Relaxed structures: GeSi3O8

Biaxial strain was applied to GeSi3O8 in the (100) plane. Positive strain is tensile. Indices refer to the conventional cell of the ordered crystal (C2/m). On the tetragonal axes of the simpler crystal in which Si and Ge aren't told apart, (100) is of the type {100}. The atoms and the rest of the lattice relaxed, so that the only stress is the imposed one.

GeSi3O8 (C2/m), -0.5% biaxial strain in the (100) plane, relaxed in PBE (VASP):
{"group": "C2/m", "cell": {"a": 8.616, "b": 5.472, "c": 4.278, "beta": 90.48}, "sites": [["Ge", "2d", 0, 0.5, 0.5], ["O", "4i", 0.1553, 0.5, 0.1794], ["O", "4i", 0.1569, 0, 0.2], ["O", "8j", 0.0981, 0.2378, 0.6992], ["Si", "2c", 0, 0, 0.5], ["Si", "4e", 0.25, 0.25, 0]]}

GeSi3O8 (C2/m), +0.5% biaxial strain in the (100) plane, relaxed in PBE (VASP):
{"group": "C2/m", "cell": {"a": 8.536, "b": 5.527, "c": 4.321, "beta": 90.51}, "sites": [["Ge", "2d", 0, 0.5, 0.5], ["O", "4i", 0.1535, 0.5, 0.1754], ["O", "4i", 0.1552, 0, 0.1967], ["O", "8j", 0.0998, 0.2377, 0.6957], ["Si", "2c", 0, 0, 0.5], ["Si", "4e", 0.25, 0.25, 0]]}

GeSi3O8 (C2/m), +1% biaxial strain in the (100) plane, relaxed in PBE (VASP):
{"group": "C2/m", "cell": {"a": 8.498, "b": 5.554, "c": 4.342, "beta": 90.52}, "sites": [["Ge", "2d", 0, 0.5, 0.5], ["O", "4i", 0.1526, 0.5, 0.1737], ["O", "4i", 0.1545, 0, 0.1953], ["O", "8j", 0.1006, 0.2377, 0.6942], ["Si", "2c", 0, 0, 0.5], ["Si", "4e", 0.25, 0.25, 0]]}

GeSi3O8 (C2/m), +1% biaxial strain in the (100) plane, other dimensions held, relaxed in PBE (VASP):
{"group": "C2/m", "cell": {"a": 8.575, "b": 5.554, "c": 4.342, "beta": 90.5}, "sites": [["Ge", "2d", 0, 0.5, 0.5], ["O", "4i", 0.1538, 0.5, 0.1751], ["O", "4i", 0.1555, 0, 0.1961], ["O", "8j", 0.0995, 0.2377, 0.6953], ["Si", "2c", 0, 0, 0.5], ["Si", "4e", 0.25, 0.25, 0]]}
